Bi2TiAlO6 (R3)

This crystal was modelled from Bi2FeAlO6 (R3; itself made from BiFeO3 by substitution) by replacing Fe by Ti.

Structure relaxed by PBEsol in the program VASP. Relaxed separately: the machine-learned potential PET-OMat-S.

Computing times, on virtual CPUs of a shared server
Method | k-points | One run
PBEsol (VASP) | 8×8×8 | 2.8 min on 4 CPUs
PET-OMat-S | n/a | under 1 s on 1 CPU
One run is the wall time to compute the 10-atom cell from scratch, at fixed geometry with those k-points, plus any analysis of its bands, orbitals and charges, which differs between methods.

The density of states is a broadened average over interpolated bands, and can be 20% or more from the value at the Fermi level itself.

{"space_group": "R3 (No. 146, hexagonal axes)", "abc_angstrom": [5.516, 5.516, 13.211], "angles": [90, 90, 120], "sites": [["O", "9b", 0.3544, 0.2323, 0.2089], ["O", "9b", 0.0044, 0.4464, 0.0444], ["Al", "3a", 0, 0, 0.7834], ["Ti", "3a", 0, 0, 0.2722], ["Bi", "3a", 0, 0, 0.5084], ["Bi", "3a", 0, 0, 0.0219]]}

Property | PBEsol | PET-OMat-S
Formation energy (eV/atom) | −2.155 | n/a
Volume per atom (Å³) | 11.60 | 12.17
Bulk modulus (GPa) | n/a | 109
Density of states at E_F (states/eV per atom) | 0.33 | n/a

It has no band gap in PBEsol, and the states at the Fermi level are mainly Ti d and Bi p.

At 0 K, PET-OMat-S finds no imaginary vibration in a supercell of 80 atoms.